Computed properties of KNaPdH4 (I-4m2)

KNaPdH4 was derived from Na2PdH4 (I4/mmm) by replacing 50% of the Na by Ag in an ordered pattern, then replacing Ag by K.

Method
Structure relaxed by PBE in the program GPAW. Also run on that structure: the hybrid HSE06@PBE (GPAW). Relaxed separately: the machine-learned potential PET-OMAD-S.

Computing times, on virtual CPUs of a shared server
Method | k-points | One run
PBE (GPAW) | 10×10×10 | 1.7 min on 4 CPUs
HSE06@PBE (GPAW) | 6×6×6 | 4.3 min on 6 CPUs
PET-OMAD-S | n/a | under 1 s on 1 CPU
One run is the wall time to compute the 7-atom cell from scratch, at fixed geometry with those k-points, plus any analysis of its bands, orbitals and charges, which differs between methods.

Structure
The crystal is tetragonal (I-4m2). Its primitive cell in POSCAR format:
KNaPdH4
1.0
-2.8223 2.8223 3.6258
2.8223 -2.8223 3.6258
2.8223 2.8223 -3.6258
H K Na Pd
4 1 1 1
Direct
0.2072 0.2072 0.4144
0.7928 0.7928 0.5856
0.2072 0.7928 0
0.7928 0.2072 0
0.75 0.25 0.5
0.25 0.75 0.5
0 0 0

K has 8 H at 2.72 Å; Na has 8 H at 2.72 Å.

Properties
Property | Method and value
Band gap (eV) | PBE gives 2.31, HSE06@PBE gives 3.54
Formation energy (eV/atom) | PBE gives −0.251, PET-OMAD-S gives −0.268
Volume per atom (Å³) | PBE gives 16.50, PET-OMAD-S gives 15.70
Bulk modulus (GPa) | PET-OMAD-S gives 18
Harmonic-mean electron mass (m_e) | PBE gives 0.635

In PBE the gap is direct; the valence edge is mainly Pd d; the conduction edge is mainly Na s and Pd p.

Stability
At 0 K, PET-OMAD-S finds no imaginary vibration in a supercell of 56 atoms.